Relaxed structures: Ta3Mo

Films of Ta3Mo with (100) faces were cut to different thicknesses. Each has the bulk's composition, and bare surfaces. Indices refer to the conventional cell of the ordered crystal (C2/m). On the cubic axes of the simpler crystal in which Mo and Ta aren't told apart, (100) is of the type {110}. The in-plane lattice was held at the bulk's, and all atoms relaxed.

Ta3Mo (C2/m), relaxed in r2SCAN:
{"group": "C2/m", "cell": {"a": 9.832, "b": 4.573, "c": 6.579, "beta": 110.11}, "sites": [["Mo", "4i", 0.1204, 0, 0.9366], ["Ta", "4i", 0.1204, 0, 0.4313], ["Ta", "4i", 0.1263, 0.5, 0.6971], ["Ta", "4i", 0.1331, 0.5, 0.1819]]}

Ta3Mo (C2/m), relaxed in PBEsol:
{"group": "C2/m", "cell": {"a": 9.765, "b": 4.547, "c": 6.518, "beta": 110.05}, "sites": [["Mo", "4i", 0.1211, 0, 0.9368], ["Ta", "4i", 0.1209, 0, 0.4319], ["Ta", "4i", 0.1264, 0.5, 0.6962], ["Ta", "4i", 0.1319, 0.5, 0.1824]]}

The (100) surface of Ta3Mo (C2/m), 4.6 Å film, relaxed in r2SCAN:
8
Lattice="6.5792 0 0 0 4.5726 0 0 0 15.3697" pbc="T T F"
Mo 0.845 0 6.64
Ta 4.134 0 6.649
Ta 2.409 2.286 6.626
Ta 5.86 2.286 6.626
Ta 2.409 0 8.744
Ta 5.86 0 8.744
Mo 0.845 2.286 8.73
Ta 4.134 2.286 8.721

The (100) surface of Ta3Mo (C2/m), 4.6 Å film, relaxed in PBEsol:
8
Lattice="6.5181 0 0 0 4.5474 0 0 0 15.3697" pbc="T T F"
Ta 4.096 0 6.635
Ta 2.399 2.274 6.628
Ta 5.793 2.274 6.628
Mo 0.837 0 6.659
Ta 2.399 0 8.741
Ta 5.793 0 8.741
Mo 0.837 2.274 8.711
Ta 4.096 2.274 8.735

The (100) surface of Ta3Mo (C2/m), 9.2 Å film, relaxed in r2SCAN:
16
Lattice="6.5792 0 0 0 4.5726 0 0 0 19.9568" pbc="T T F"
Mo 0.85 0 6.608
Ta 4.146 0 6.626
Ta 2.405 2.286 6.633
Ta 5.879 2.286 6.647
Ta 2.452 0 8.774
Ta 5.845 0 8.809
Mo 0.862 2.286 8.846
Ta 4.14 2.286 8.826
Ta 4.113 0 11.148
Mo 2.517 2.286 11.111
Ta 5.819 2.286 11.131
Ta 0.927 0 11.183
Mo 2.529 0 13.348
Ta 5.812 0 13.33
Ta 0.975 2.286 13.323
Ta 4.08 2.286 13.31

The (100) surface of Ta3Mo (C2/m), 9.2 Å film, relaxed in PBEsol:
16
Lattice="6.5181 0 0 0 4.5474 0 0 0 19.9568" pbc="T T F"
Mo 0.85 0 6.637
Ta 4.113 0 6.628
Ta 2.399 2.274 6.641
Ta 5.82 2.274 6.654
Ta 2.438 0 8.787
Ta 5.786 0 8.815
Ta 4.105 2.274 8.831
Mo 0.856 2.274 8.85
Ta 4.08 0 11.142
Mo 2.491 2.274 11.107
Ta 5.761 2.274 11.125
Ta 0.91 0 11.17
Mo 2.498 0 13.32
Ta 5.753 0 13.329
Ta 0.949 2.274 13.316
Ta 4.045 2.274 13.303

The (100) surface of Ta3Mo (C2/m), 13.8 Å film, relaxed in r2SCAN:
24
Lattice="6.5792 0 0 0 4.5726 0 0 0 24.544" pbc="T T F"
Mo 0.837 0 6.598
Ta 4.133 0 6.583
Ta 2.396 2.286 6.605
Ta 5.856 2.286 6.623
Ta 2.442 0 8.755
Ta 5.83 0 8.815
Mo 0.852 2.286 8.846
Ta 4.121 2.286 8.833
Ta 4.097 0 11.146
Mo 2.513 2.286 11.089
Ta 5.826 2.286 11.095
Ta 0.945 0 11.185
Ta 5.822 0 13.449
Ta 0.971 2.286 13.398
Ta 4.124 2.286 13.359
Mo 2.556 0 13.455
Ta 0.947 0 15.711
Mo 4.217 0 15.698
Ta 5.818 2.286 15.729
Ta 2.626 2.286 15.789
Ta 2.673 0 17.939
Ta 5.792 0 17.921
Mo 4.231 2.286 17.946
Ta 0.936 2.286 17.961

The (100) surface of Ta3Mo (C2/m), 13.8 Å film, relaxed in PBEsol:
24
Lattice="6.5181 0 0 0 4.5474 0 0 0 24.544" pbc="T T F"
Mo 0.839 0 6.642
Ta 4.101 0 6.603
Ta 2.39 2.274 6.627
Ta 5.804 2.274 6.646
Ta 2.436 0 8.788
Ta 5.775 0 8.835
Mo 0.851 2.274 8.863
Ta 4.091 2.274 8.855
Mo 2.495 2.274 11.1
Ta 5.775 2.274 11.103
Ta 0.931 0 11.182
Ta 4.072 0 11.151
Mo 2.527 0 13.444
Ta 5.765 0 13.441
Ta 0.949 2.274 13.393
Ta 4.091 2.274 13.362
Ta 0.93 0 15.689
Mo 4.17 0 15.681
Ta 5.765 2.274 15.709
Ta 2.586 2.274 15.756
Ta 2.631 0 17.917
Ta 5.735 0 17.898
Ta 0.921 2.274 17.941
Mo 4.183 2.274 17.902
